Relaxed structures: HfMoCN

Biaxial strain was applied to HfMoCN in the (001) plane. Positive strain is tensile. Indices refer to the conventional cell of the ordered crystal (Pm). On the hexagonal axes of the simpler crystal in which C and N aren't told apart, (001) is of the type {10-10}. The atoms and the rest of the lattice relaxed, so that the only stress is the imposed one.

HfMoCN (Pm), +0.5% biaxial strain in the (001) plane, relaxed in PBEsol (VASP):
{"group": "Pm", "cell": {"a": 5.265, "b": 5.84, "c": 5.274, "beta": 119.77}, "sites": [["C", "1a", 0.3829, 0, 0.0215], ["C", "1a", 0.9847, 0, 0.3701], ["C", "1b", 0.6018, 0.5, 0.5812], ["Hf", "1b", 0.011, 0.5, 0.0117], ["Hf", "2c", 0.3357, 0.2507, 0.6686], ["Mo", "1a", 0.9894, 0, 0.9919], ["Mo", "2c", 0.6676, 0.2461, 0.3338], ["N", "1a", 0.621, 0, 0.61], ["N", "1b", 0.4115, 0.5, 0.0106], ["N", "1b", 0.9912, 0.5, 0.3983]]}

HfMoCN (Pm), +1% biaxial strain in the (001) plane, relaxed in PBEsol (VASP):
{"group": "Pm", "cell": {"a": 5.255, "b": 5.869, "c": 5.264, "beta": 119.32}, "sites": [["C", "1a", 0.3834, 0, 0.0224], ["C", "1a", 0.9856, 0, 0.3709], ["C", "1b", 0.6017, 0.5, 0.5808], ["Hf", "1b", 0.0095, 0.5, 0.0103], ["Hf", "2c", 0.3355, 0.2507, 0.6686], ["Mo", "1a", 0.9887, 0, 0.9913], ["Mo", "2c", 0.6678, 0.2458, 0.3336], ["N", "1a", 0.621, 0, 0.6104], ["N", "1b", 0.4117, 0.5, 0.0109], ["N", "1b", 0.9919, 0.5, 0.3987]]}

HfMoCN (Pm), +1.5% biaxial strain in the (001) plane, relaxed in PBEsol (VASP):
{"group": "Pm", "cell": {"a": 5.246, "b": 5.899, "c": 5.254, "beta": 118.87}, "sites": [["C", "1a", 0.3838, 0, 0.0234], ["C", "1a", 0.9865, 0, 0.3716], ["C", "1b", 0.6016, 0.5, 0.5804], ["Hf", "1b", 0.0079, 0.5, 0.0089], ["Hf", "2c", 0.3354, 0.2507, 0.6687], ["Mo", "1a", 0.9879, 0, 0.9907], ["Mo", "2c", 0.668, 0.2454, 0.3334], ["N", "1a", 0.621, 0, 0.6108], ["N", "1b", 0.4118, 0.5, 0.0111], ["N", "1b", 0.9926, 0.5, 0.399]]}

HfMoCN (Pm), +1.5% biaxial strain in the (001) plane, other dimensions held, relaxed in PBEsol (VASP):
{"group": "Pm", "cell": {"a": 5.295, "b": 5.899, "c": 5.304, "beta": 119.49}, "sites": [["C", "1a", 0.3825, 0, 0.0225], ["C", "1a", 0.985, 0, 0.3697], ["C", "1b", 0.6023, 0.5, 0.5812], ["Hf", "1b", 0.0104, 0.5, 0.0112], ["Hf", "2c", 0.3357, 0.2509, 0.6686], ["Mo", "1a", 0.9889, 0, 0.9917], ["Mo", "2c", 0.6676, 0.2458, 0.3336], ["N", "1a", 0.6222, 0, 0.6115], ["N", "1b", 0.4103, 0.5, 0.0103], ["N", "1b", 0.9917, 0.5, 0.3975]]}
